Computed properties of Mg5Se2S2Te (Cm)

Mg5Se2S2Te was derived from Ca5Se4Te (I4/m) by replacing Ca by Mg, then replacing 50% of the Se by S in an ordered pattern.

VASP relaxed the cell in HSE06, with PBE PAW potentials (Mg, S, Se, Te_GW), a 370 eV cutoff, Gaussian smearing of 0.02 eV, 25% exact exchange screened at 0.2 1/Å, and energies, forces and stresses corrected to twice the k-points along each axis by r2SCAN's change. A copy was also relaxed with r2SCAN (VASP).

Computing times, on virtual CPUs of a shared Intel Xeon server
Method | k-points | One run
HSE06 (VASP) | 3×3×3 | 6.1 min on 2 CPUs
r2SCAN (VASP) | 6×6×6 | 3.9 min on 2 CPUs
mBJ (VASP) | 6×6×6 | 4.5 min on 1 CPU
rMGGAC (VASP) | 6×6×6 | 2.3 min on 4 CPUs
M06 (VASP) | 3×3×3 | 4.6 min on 4 CPUs
One run is the wall time to compute the 10-atom cell from scratch, at fixed geometry with those k-points, plus any analysis of its bands, orbitals and charges, which differs between methods. Semilocal runs correct the energies, forces and stresses of HSE06 (VASP) for a coarse k-mesh, and a single run's time leaves them out.

Spin-orbit coupling is left out of the properties listed below, though the crystal holds Te. The formation energy's elemental references include the S8 molecule. The HSE06 k-mesh is coarse, which can put its gap about 0.05 eV off.

Method | Band gap (eV) | Formation energy (eV/atom) | Volume per atom (Å³)
HSE06 | 2.55 | −1.334 | 20.34
r2SCAN | 2.34 | −1.404 | 20.45

In HSE06 the gap is indirect. M06 typically makes a semiconductor's gap 0.5 eV too wide. The hybrid M06 in the program VASP disagrees on the band gap, giving 3.31 eV. Local-orbital LDA in the program GPAW disagrees on the band gap, giving 1.58 eV.

At 0 K, the machine-learned potential PET-OMAD-S finds no imaginary vibration in a supercell of 80 atoms. Its HSE06 energy of mixing from Mg5Se4Te and Mg5S4Te in the I4/m structure is +5 meV/atom.

The crystal is monoclinic (Cm). Its primitive cell in extended XYZ format, in Å:
10
Lattice="-4.3111 4.3141 2.7413 4.3111 -4.3141 2.7413 4.299 4.302 -2.7413" pbc="T T T"
Mg 0.051 8.483 0
Mg 3.363 1.533 0
Mg 0.926 2.696 2.741
Mg 1.559 5.33 0
Mg 2.718 -0.838 2.741
Se 6.003 0.897 0
Se 0.877 2.598 0
S -1.711 3.444 2.741
S 3.421 1.685 2.741
Te 4.276 4.3 0